Crystal record: Sc2AgMg (Cmcm)

Sc2AgMg was derived from Sc2AgZn (Cmcm) by replacing Zn by Mg.

VASP relaxed the cell in r2SCAN, with PBE PAW potentials (Mg, Sc_sv, Ag), a 520 eV cutoff, Gaussian smearing of 0.1 eV. That geometry also served for the hybrid HSE06 (VASP). A copy was also relaxed with PBEsol (VASP) and the machine-learned potential PET-OMat-S.

Computing times, on virtual CPUs of a shared AMD EPYC server
Method | k-points | One run
r2SCAN (VASP) | 6×6×7 | not given
r2SCAN (GPAW) | 6×6×7 | 6.1 min on 8 CPUs
PBEsol (VASP) | 6×6×7 | not given
OFR2 (VASP) | 6×6×7 | not given
LAK (VASP) | 6×6×7 | not given
HSE06 (VASP) | 6×6×6 | not given
PET-OMat-S | n/a | under 1 s on 1 CPU
One run is the wall time to compute the 8-atom cell from scratch, at fixed geometry with those k-points, plus any analysis of its bands, orbitals and charges, which differs between methods. HSE06 (VASP) takes its exact exchange from every second k-point along each axis.

HSE06 tends to make a metal's bands too wide and its moments too large, so a GGA is often nearer to measurement. The density of states is a broadened average over interpolated bands, and can be 20% or more from the value at the Fermi level itself.

Orthorhombic, Cmcm (No. 63), with a = 6.968 Å, b = 10.045 Å, c = 4.882 Å
Sc 8g (0.233, 0.3811, 1/4)
Mg 4c (0, 0.1247, 1/4)
Ag 4c (0, 0.6592, 1/4)

Property | r2SCAN | HSE06 | PBEsol | PET-OMat-S
Formation energy (eV/atom) | −0.168 | n/a | −0.160 | −0.156
Volume per atom (Å³) | 21.36 | n/a | 20.71 | 21.48
Bulk modulus (GPa) | n/a | n/a | n/a | 60
Density of states at E_F (states/eV per atom) | 0.80 | 0.55 | 0.95 | n/a

It has no band gap in r2SCAN, and the states at the Fermi level are mainly Sc d. It has none in HSE06 either.

At 0 K, PET-OMat-S finds no imaginary vibration in a supercell of 64 atoms.